Relaxed structures: In3GaAl2Sb6

In In3GaAl2Sb6, every Sb atom was replaced by P or As. Each began in the structure of In3GaAl2Sb6, and the atoms and the lattice relaxed within its symmetry.

In3GaAl2Sb6 (Pmm2), relaxed in LDA (Quantum ESPRESSO):
{"group": "Pmm2", "cell": {"a": 4.43, "b": 13.291, "c": 6.248}, "sites": [["Al", "2h", 0.5, 0.1673, 0.4997], ["Ga", "1d", 0.5, 0.5, 0.5006], ["In", "1a", 0, 0, 0.9997], ["In", "2g", 0, 0.3341, 0.0001], ["Sb", "1b", 0, 0.5, 0.2684], ["Sb", "1c", 0.5, 0, 0.7332], ["Sb", "2g", 0, 0.1669, 0.2655], ["Sb", "2h", 0.5, 0.3344, 0.7337]]}

In3GaAl2P6 (Pmm2), relaxed in PBEsol (VASP):
{"group": "Pmm2", "cell": {"a": 4.001, "b": 12.009, "c": 5.671}, "sites": [["Al", "2h", 0.5, 0.167, 0.4997], ["Ga", "1d", 0.5, 0.5, 0.5005], ["In", "1a", 0, 0, 0], ["In", "2g", 0, 0.3337, 0.0001], ["P", "1b", 0, 0.5, 0.2717], ["P", "1c", 0.5, 0, 0.728], ["P", "2g", 0, 0.1668, 0.2715], ["P", "2h", 0.5, 0.3337, 0.7286]]}

In3GaAl2P6 (Pmm2), relaxed in LDA (Quantum ESPRESSO):
{"group": "Pmm2", "cell": {"a": 3.968, "b": 11.91, "c": 5.62}, "sites": [["Al", "2h", 0.5, 0.167, 0.4997], ["Ga", "1d", 0.5, 0.5, 0.5006], ["In", "1a", 0, 0, 0], ["In", "2g", 0, 0.3338, 0.0001], ["P", "1b", 0, 0.5, 0.2717], ["P", "1c", 0.5, 0, 0.7283], ["P", "2g", 0, 0.1668, 0.2711], ["P", "2h", 0.5, 0.3338, 0.7288]]}

In3GaAl2As6 (Pmm2), relaxed in PBEsol (VASP):
{"group": "Pmm2", "cell": {"a": 4.156, "b": 12.469, "c": 5.876}, "sites": [["Al", "2h", 0.5, 0.1668, 0.4996], ["As", "1b", 0, 0.5, 0.2702], ["As", "1c", 0.5, 0, 0.7291], ["As", "2g", 0, 0.1667, 0.2706], ["As", "2h", 0.5, 0.3334, 0.7298], ["Ga", "1d", 0.5, 0.5, 0.5006], ["In", "1a", 0, 0, 0.9999], ["In", "2g", 0, 0.3335, 0.0001]]}

In3GaAl2As6 (Pmm2), relaxed in LDA (Quantum ESPRESSO):
{"group": "Pmm2", "cell": {"a": 4.118, "b": 12.355, "c": 5.818}, "sites": [["Al", "2h", 0.5, 0.1669, 0.4996], ["As", "1b", 0, 0.5, 0.2703], ["As", "1c", 0.5, 0, 0.7293], ["As", "2g", 0, 0.1667, 0.2702], ["As", "2h", 0.5, 0.3336, 0.7301], ["Ga", "1d", 0.5, 0.5, 0.5008], ["In", "1a", 0, 0, 0.9998], ["In", "2g", 0, 0.3336, 0.0001]]}

In3GaAl2As6 (Pmm2), held on the lattice of In3GaAl2Sb6, relaxed in r2SCAN (VASP):
{"group": "Pmm2", "cell": {"a": 4.495, "b": 13.485, "c": 6.362}, "sites": [["Al", "2h", 0.5, 0.166, 0.5004], ["As", "1b", 0, 0.5, 0.2647], ["As", "1c", 0.5, 0, 0.7313], ["As", "2g", 0, 0.1662, 0.2704], ["As", "2h", 0.5, 0.3318, 0.7317], ["Ga", "1d", 0.5, 0.5, 0.4989], ["In", "1a", 0, 0, 0.0007], ["In", "2g", 0, 0.3323, 0.9997]]}

In3GaAl2As6 (Pmm2), held on the lattice of In3GaAl2Sb6, relaxed in PBEsol (VASP):
{"group": "Pmm2", "cell": {"a": 4.48, "b": 13.44, "c": 6.322}, "sites": [["Al", "2h", 0.5, 0.1662, 0.5003], ["As", "1b", 0, 0.5, 0.2652], ["As", "1c", 0.5, 0, 0.732], ["As", "2g", 0, 0.1664, 0.2693], ["As", "2h", 0.5, 0.3324, 0.7321], ["Ga", "1d", 0.5, 0.5, 0.4993], ["In", "1a", 0, 0, 0.0005], ["In", "2g", 0, 0.3326, 0.9998]]}

In3GaAl2As6 (Pmm2), held on the lattice of In3GaAl2Sb6, relaxed in LDA (Quantum ESPRESSO):
{"group": "Pmm2", "cell": {"a": 4.43, "b": 13.292, "c": 6.248}, "sites": [["Al", "2h", 0.5, 0.1664, 0.4999], ["As", "1b", 0, 0.5, 0.2659], ["As", "1c", 0.5, 0, 0.7323], ["As", "2g", 0, 0.1665, 0.2682], ["As", "2h", 0.5, 0.3329, 0.7327], ["Ga", "1d", 0.5, 0.5, 0.5002], ["In", "1a", 0, 0, 0.0002], ["In", "2g", 0, 0.3331, 0]]}
